Relaxed structures: Ba2AlTaO6

In Ba2AlTaO6, one Al atom in 4 was replaced by Zn or Cd. All runs used one cell of 40 atoms, in which the atoms and the lattice relaxed.

Zn substituting for Al in Ba2AlTaO6 (P4/mmm), 1 in 4, spin-polarized, relaxed in PBE:
{"group": "I4/mmm", "cell": {"a": 8.073, "c": 16.522}, "sites": [["Al", "2b", 0, 0, 0.5], ["Al", "4c", 0, 0.5, 0], ["Ba", "16m", 0.248, 0.248, 0.1138], ["O", "4e", 0, 0, 0.1351], ["O", "4e", 0, 0, 0.3741], ["O", "8g", 0, 0.5, 0.1297], ["O", "8i", 0, 0.2698, 0], ["O", "8j", 0, 0.2448, 0.5], ["O", "16n", 0, 0.2502, 0.2523], ["Ta", "4d", 0, 0.5, 0.25], ["Ta", "4e", 0, 0, 0.2531], ["Zn", "2a", 0, 0, 0]]}

Cd substituting for Al in Ba2AlTaO6 (P4/mmm), 1 in 4, spin-polarized, relaxed in PBE:
{"group": "I4mm", "cell": {"a": 8.054, "c": 17.415}, "sites": [["Al", "2a", 0, 0, 0.4802], ["Al", "4b", 0, 0.5, 0.4819], ["Ba", "8c", 0.245, 0.245, 0.609], ["Ba", "8c", 0.2478, 0.2478, 0.8826], ["Cd", "2a", 0, 0, 0.0001], ["O", "2a", 0, 0, 0.1432], ["O", "2a", 0, 0, 0.3719], ["O", "2a", 0, 0, 0.6405], ["O", "2a", 0, 0, 0.8662], ["O", "4b", 0, 0.5, 0.144], ["O", "4b", 0, 0.5, 0.3742], ["O", "8d", 0, 0.2376, 0.4946], ["O", "8d", 0, 0.25, 0.2588], ["O", "8d", 0, 0.2506, 0.7557], ["O", "8d", 0, 0.2822, 0.0034], ["Ta", "2a", 0, 0, 0.2535], ["Ta", "2a", 0, 0, 0.752], ["Ta", "4b", 0, 0.5, 0.252]]}
